Relaxed structures: MoCo2Ti

Hydrostatic pressure was applied to MoCo2Ti. The atoms and the lattice relaxed at each pressure.

MoCo2Ti (I4/mmm), relaxed in r2SCAN (VASP):
{"group": "I4/mmm", "cell": {"a": 3.799, "c": 7.047}, "sites": [["Co", "4d", 0, 0.5, 0.25], ["Mo", "2a", 0, 0, 0], ["Ti", "2b", 0, 0, 0.5]]}

MoCo2Ti (I4/mmm), at 2.5 GPa, relaxed in r2SCAN (VASP):
{"group": "I4/mmm", "cell": {"a": 3.784, "c": 7.026}, "sites": [["Co", "4d", 0, 0.5, 0.25], ["Mo", "2a", 0, 0, 0], ["Ti", "2b", 0, 0, 0.5]]}

MoCo2Ti (I4/mmm), at 2.5 GPa, relaxed in PBEsol (VASP):
{"group": "I4/mmm", "cell": {"a": 3.756, "c": 6.993}, "sites": [["Co", "4d", 0, 0.5, 0.25], ["Mo", "2a", 0, 0, 0], ["Ti", "2b", 0, 0, 0.5]]}

MoCo2Ti (I4/mmm), at 5 GPa, relaxed in r2SCAN (VASP):
{"group": "I4/mmm", "cell": {"a": 3.77, "c": 7.006}, "sites": [["Co", "4d", 0, 0.5, 0.25], ["Mo", "2a", 0, 0, 0], ["Ti", "2b", 0, 0, 0.5]]}

MoCo2Ti (I4/mmm), at 5 GPa, relaxed in PBEsol (VASP):
{"group": "I4/mmm", "cell": {"a": 3.742, "c": 6.975}, "sites": [["Co", "4d", 0, 0.5, 0.25], ["Mo", "2a", 0, 0, 0], ["Ti", "2b", 0, 0, 0.5]]}

MoCo2Ti (I4/mmm), at 10 GPa, relaxed in r2SCAN (VASP):
{"group": "I4/mmm", "cell": {"a": 3.743, "c": 6.97}, "sites": [["Co", "4d", 0, 0.5, 0.25], ["Mo", "2a", 0, 0, 0], ["Ti", "2b", 0, 0, 0.5]]}

MoCo2Ti (I4/mmm), at 10 GPa, relaxed in PBEsol (VASP):
{"group": "I4/mmm", "cell": {"a": 3.716, "c": 6.941}, "sites": [["Co", "4d", 0, 0.5, 0.25], ["Mo", "2a", 0, 0, 0], ["Ti", "2b", 0, 0, 0.5]]}
